Crystal record: MgHe2TiF6 (Fm-3m)

This crystal was built from CaHe2ZrF6 (Fm-3m) by replacing Zr by Ti, then replacing Ca by Mg.

Method
Our DFT code relaxed the cell in r2SCAN, with our DFT code's soft PAW datasets, plane waves to 700 eV, Gaussian smearing of 0.02 eV. That geometry also served for the hybrid HSE06 (Quantum ESPRESSO). A copy was also relaxed with PBEsol (VASP) and the machine-learned potential SevenNet-l3i5.

Computing times, on virtual CPUs of a shared AMD EPYC server
Method | k-points | One run
r2SCAN (our DFT code) | 6×6×6 | 25 s on 1 CPU
PBEsol (VASP) | 6×6×6 | not given
r2SCAN+D3(BJ) (our DFT code) | 6×6×6 | 12 s on 1 CPU
HSE06 (Quantum ESPRESSO) | 3×3×3 | not given
r2SCAN0 (our DFT code) | 3×3×3 | 45 s on 1 CPU
HSE06+BSE (VASP) | 4×4×4 | not given
SevenNet-l3i5 | n/a | 1 s on 1 CPU
One run is the wall time to compute the 10-atom cell from scratch, at fixed geometry with those k-points, plus any analysis of its bands, orbitals and charges, which differs between methods. The time of a method with +BSE in its name includes its semilocal bands and screening, but not the run whose gap it borrows.

Structure
data_MgHe2TiF6
_symmetry_space_group_name_H-M 'Fm-3m'
_symmetry_Int_Tables_number 225
_cell_length_a 7.713
_cell_length_b 7.713
_cell_length_c 7.713
_cell_angle_alpha 90
_cell_angle_beta 90
_cell_angle_gamma 90
loop_
_atom_site_label
_atom_site_fract_x
_atom_site_fract_y
_atom_site_fract_z
He1 0.25 0.25 0.25
F1 0 0 0.2576
Mg1 0 0 0
Ti1 0 0 0.5

Mg has 6 F at 1.99 Å; Ti has 6 F at 1.87 Å.

Stability
At 0 K, r2SCAN finds no imaginary vibration at the zone centre.

Properties
Property | Method and value
Band gap (eV) | r2SCAN gives 5.16, HSE06 gives 6.91, PBEsol gives 4.62
Formation energy (eV/atom) | r2SCAN gives −3.004, PBEsol gives −2.790, SevenNet-l3i5 gives −2.790
Volume per atom (Å³) | r2SCAN gives 11.47, PBEsol gives 11.50, SevenNet-l3i5 gives 11.74
Mean static permittivity | r2SCAN gives 6.2, PBEsol gives 6.3
Bulk modulus (GPa) | PBEsol gives 83, SevenNet-l3i5 gives 96
Mean electronic permittivity | r2SCAN gives 2.18, PBEsol gives 2.27

In r2SCAN the gap is direct; the valence edge is mainly F p; the conduction edge is mainly Ti d. Excitons were added by the Bethe-Salpeter equation (HSE06+BSE, in VASP), on PBEsol bands moved rigidly to the gap of HSE06. In tests, such excitons' binding energies lay up to 35% above those of published calculations. The ions are held still. In a polar crystal their screening weakens the real binding, at times severalfold if it is well under 1 eV. The equation's k-mesh and limited bands can put its refractive index 5% off, or 10% near the absorption edge. HSE06's gap is often 1 to 3 eV too narrow in a wide-gap crystal, and about 1 eV in a thin film, which puts the excitons too low by as much, and an index up to 15% too high. In HSE06+BSE, the lowest direct exciton's binding energy is 3.50 eV, the lowest bright exciton's energy is 4.73 eV and the mean refractive index at 589 nm is 1.58. The binding energy counts from the smallest direct gap, and that exciton is dark or weak.